Computed properties of CaNS3 (R-3)

This crystal was built from CaNSe3 (R-3; itself made from MgPSe3 by substitution) by replacing Se by S.

Method
Structure relaxed by PBE+D3(BJ) in a DFT program.

Computing times, on virtual CPUs of a shared Intel Xeon (Granite Rapids) server
Method | k-points | One run
PBE+D3(BJ) | 6×6×6 | 14 s on 1 CPU
r2SCAN | 6×6×6 | 26 s on 1 CPU
One run is the wall time to compute the 10-atom cell from scratch, at fixed geometry with those k-points, plus any analysis of its bands, orbitals and charges, which differs between methods.

A machine-learned potential finds that this structure, once disturbed, distorts and gains at least 44 meV per atom. The density of states is a broadened average over interpolated bands, and can be 20% or more from the value at the Fermi level itself. The formation energy's elemental references include the S8 molecule.

Properties
Property | PBE+D3(BJ)
Formation energy (eV/atom) | −0.515
Volume per atom (Å³) | 18.88
Density of states at E_F (states/eV per atom) | 0.15

It has no band gap in PBE+D3(BJ), and the states at the Fermi level are mainly S p and N p.

Structure
Trigonal, R-3 (No. 148, hexagonal axes), with a = 5.985 Å, c = 18.261 Å
N 6c (0, 0, 0.4280)
Ca 6c (0, 0, 0.2155)
S 18f (0.2232, 0.3434, 0.0828)